Relaxed structures: CrPt3

In CrPt3, one Cr atom in 8 was replaced by Sn or Sb. All runs used one cell of 32 atoms, in which the atoms and the lattice relaxed.

Sn substituting for Cr in CrPt3 (Pm-3m), 1 in 8, spin-polarized, relaxed in r2SCAN:
{"group": "Pm-3m", "cell": {"a": 7.827}, "sites": [["Cr", "1b", 0.5, 0.5, 0.5], ["Cr", "3c", 0, 0.5, 0.5], ["Cr", "3d", 0, 0, 0.5], ["Pt", "12i", 0, 0.2539, 0.2539], ["Pt", "12j", 0.2511, 0.2511, 0.5], ["Sn", "1a", 0, 0, 0]]}

Sn substituting for Cr in CrPt3 (Pm-3m), 1 in 8, spin-polarized, relaxed in PBEsol:
{"group": "Pm-3m", "cell": {"a": 7.764}, "sites": [["Cr", "1b", 0.5, 0.5, 0.5], ["Cr", "3c", 0, 0.5, 0.5], ["Cr", "3d", 0, 0, 0.5], ["Pt", "12i", 0, 0.2548, 0.2548], ["Pt", "12j", 0.2513, 0.2513, 0.5], ["Sn", "1a", 0, 0, 0]]}

Sn substituting for Cr in CrPt3 (Pm-3m), 1 in 8, spin-polarized, relaxed in r2SCAN+rVV10:
{"group": "Pm-3m", "cell": {"a": 7.796}, "sites": [["Cr", "1b", 0.5, 0.5, 0.5], ["Cr", "3c", 0, 0.5, 0.5], ["Cr", "3d", 0, 0, 0.5], ["Pt", "12i", 0, 0.2539, 0.2539], ["Pt", "12j", 0.2511, 0.2511, 0.5], ["Sn", "1a", 0, 0, 0]]}

Sn substituting for Cr in CrPt3 (Pm-3m), 1 in 8, spin-polarized, relaxed in HSE06:
{"group": "Pm-3m", "cell": {"a": 7.833}, "sites": [["Cr", "1b", 0.5, 0.5, 0.5], ["Cr", "3c", 0, 0.5, 0.5], ["Cr", "3d", 0, 0, 0.5], ["Pt", "12i", 0, 0.2542, 0.2542], ["Pt", "12j", 0.2521, 0.2521, 0.5], ["Sn", "1a", 0, 0, 0]]}

Sn substituting for Cr in CrPt3 (Pm-3m), 1 in 8, spin-polarized, relaxed in HSEsol:
{"group": "Pm-3m", "cell": {"a": 7.765}, "sites": [["Cr", "1b", 0.5, 0.5, 0.5], ["Cr", "3c", 0, 0.5, 0.5], ["Cr", "3d", 0, 0, 0.5], ["Pt", "12i", 0, 0.2543, 0.2543], ["Pt", "12j", 0.2522, 0.2522, 0.5], ["Sn", "1a", 0, 0, 0]]}

Sb substituting for Cr in CrPt3 (Pm-3m), 1 in 8, spin-polarized, relaxed in r2SCAN:
{"group": "Pm-3m", "cell": {"a": 7.833}, "sites": [["Cr", "1b", 0.5, 0.5, 0.5], ["Cr", "3c", 0, 0.5, 0.5], ["Cr", "3d", 0, 0, 0.5], ["Pt", "12i", 0, 0.2541, 0.2541], ["Pt", "12j", 0.2512, 0.2512, 0.5], ["Sb", "1a", 0, 0, 0]]}

Sb substituting for Cr in CrPt3 (Pm-3m), 1 in 8, spin-polarized, relaxed in PBEsol:
{"group": "Pm-3m", "cell": {"a": 7.77}, "sites": [["Cr", "1b", 0.5, 0.5, 0.5], ["Cr", "3c", 0, 0.5, 0.5], ["Cr", "3d", 0, 0, 0.5], ["Pt", "12i", 0, 0.2549, 0.2549], ["Pt", "12j", 0.2515, 0.2515, 0.5], ["Sb", "1a", 0, 0, 0]]}

Sb substituting for Cr in CrPt3 (Pm-3m), 1 in 8, spin-polarized, relaxed in r2SCAN+rVV10:
{"group": "Pm-3m", "cell": {"a": 7.802}, "sites": [["Cr", "1b", 0.5, 0.5, 0.5], ["Cr", "3c", 0, 0.5, 0.5], ["Cr", "3d", 0, 0, 0.5], ["Pt", "12i", 0, 0.254, 0.254], ["Pt", "12j", 0.2512, 0.2512, 0.5], ["Sb", "1a", 0, 0, 0]]}

Sb substituting for Cr in CrPt3 (Pm-3m), 1 in 8, spin-polarized, relaxed in HSE06:
{"group": "Pm-3m", "cell": {"a": 7.832}, "sites": [["Cr", "1b", 0.5, 0.5, 0.5], ["Cr", "3c", 0, 0.5, 0.5], ["Cr", "3d", 0, 0, 0.5], ["Pt", "12i", 0, 0.2524, 0.2524], ["Pt", "12j", 0.2515, 0.2515, 0.5], ["Sb", "1a", 0, 0, 0]]}

Sb substituting for Cr in CrPt3 (Pm-3m), 1 in 8, spin-polarized, relaxed in HSEsol:
{"group": "Pm-3m", "cell": {"a": 7.763}, "sites": [["Cr", "1b", 0.5, 0.5, 0.5], ["Cr", "3c", 0, 0.5, 0.5], ["Cr", "3d", 0, 0, 0.5], ["Pt", "12i", 0, 0.2526, 0.2526], ["Pt", "12j", 0.2515, 0.2515, 0.5], ["Sb", "1a", 0, 0, 0]]}
